Magnetic moments of RbMnP3O9 (R3)

The starting structure is that of KNiP3O9 (R3), with Ni replaced by Mn, and K replaced by Rb.

Method
VASP relaxed the atoms and the lattice in PBE+U, with PBE PAW potentials (O, P, Mn_pv, Rb_sv), a 520 eV cutoff, Gaussian smearing of 0.05 eV, U = 3.9 eV on Mn d and 3×3×3 k-points along the computed cell's own vectors. r2SCAN was run once at that geometry, with no U, from the same starting spins. The spins are collinear and spin–orbit coupling is left out, so no moment has an orbital part. An atom's moment is the part within a sphere round it, so the atoms' moments needn't add up to the cell's. In a test, such moments on V to Ni lay typically 0.2 to 0.4 μB from measured ordered moments. In a test, a search of spin orders like the one below ended with antiparallel spins for three in four known antiferromagnets, and with parallel ones for seven in eight ferromagnets.

Computing times, on virtual CPUs of a shared server
Method | k-points | Work | Runs | Total CPU time
PBE+U (VASP) | 3×3×3 | 1 cell of 28 atoms, relaxed | 7 | 2.1 h
r2SCAN (VASP) | 3×3×3 | 1 cell of 28 atoms, fixed geometry | 1 | 28 min
A total includes any relaxation, mostly from another method's geometry, and further runs for band edges, spin states, other properties or references, whose cells and meshes can differ.

The PBE+U formation energy is against the pure elements, each relaxed by the same method but with no U on Mn. It includes the fitted corrections of Wang et al. (2021) that the Materials Project uses: −0.687 eV for each O and −1.668 eV for each Mn. In a test on known compounds, such values lay typically 0.05 eV per atom from measured enthalpies, and over 0.18 in one case of ten. It doesn't show whether the crystal is stable against other compounds.

Structure
The crystal is trigonal (R3). Its 28-atom cell in JSON:
{"lattice_angstrom": [[5.3345, 3.0799, -4.8362], [0.0, 6.1597, 4.8362], [5.3345, -3.0799, 4.8362]], "species": ["O", "O", "O", "O", "O", "O", "O", "O", "O", "O", "O", "O", "O", "O", "O", "O", "O", "O", "P", "P", "P", "P", "P", "P", "Mn", "Mn", "Rb", "Rb"], "fractional": [[0.3948, 0.3072, 0.323], [0.6928, 0.323, 0.6052], [0.677, 0.6052, 0.3072], [0.3853, 0.2784, 0.0087], [0.7216, 0.0087, 0.6147], [0.9913, 0.6147, 0.2784], [0.1086, 0.1993, 0.1636], [0.8007, 0.1636, 0.8914], [0.8364, 0.8914, 0.1993], [0.8948, 0.8072, 0.823], [0.1928, 0.823, 0.1052], [0.177, 0.1052, 0.8072], [0.8853, 0.7784, 0.5087], [0.2216, 0.5087, 0.1147], [0.4913, 0.1147, 0.7784], [0.6086, 0.6993, 0.6636], [0.3007, 0.6636, 0.3914], [0.3364, 0.3914, 0.6993], [0.772, 0.8117, 0.6671], [0.1883, 0.6671, 0.228], [0.3329, 0.228, 0.8117], [0.272, 0.3117, 0.1671], [0.6883, 0.1671, 0.728], [0.8329, 0.728, 0.3117], [0.0014, 0.9986, 0.9986], [0.5014, 0.4986, 0.4986], [0.7539, 0.2461, 0.2461], [0.2539, 0.7461, 0.7461]]}

Spin moments in μB, in the same order of atoms:
PBE+U: −0.01 −0.01 −0.01 0.00 0.00 0.00 0.01 0.01 0.01 0.01 0.01 0.01 0.00 0.00 0.00 −0.01 −0.01 −0.01 0.00 0.00 0.00 0.00 0.00 0.00 4.66 −4.66 0.00 0.00
r2SCAN: −0.02 −0.02 −0.02 0.00 0.00 0.00 0.02 0.02 0.02 0.02 0.02 0.02 0.00 0.00 0.00 −0.02 −0.02 −0.02 0.00 0.00 0.00 0.00 0.00 0.00 4.60 −4.60 0.00 0.00

Results
Net spin moment of the 28-atom cell: PBE+U gives 0.00 μB, r2SCAN gives 0.00 μB
Formation energy: PBE+U gives −2.661 eV/atom
Volume: PBE+U gives 17.03 Å³ per atom

In PBE+U the state given has antiparallel spins that cancel, and a gap at the computed k-points. Its spins started with sizes of 5 μB on Mn. The cell was doubled to hold this order. The crystal was first relaxed from a start with parallel spins, and two other patterns of signs were then tried at that geometry. The lower lay 1 meV per atom of Mn below the first state, so it was relaxed in its turn and is the one given. The first had parallel spins, with a net moment of 10.00 μB for this cell. So small a difference leaves the true order open. The relaxation kept the symmetry of the atoms and their starting spins. Any distortions of under 0.02 Å were then averaged out.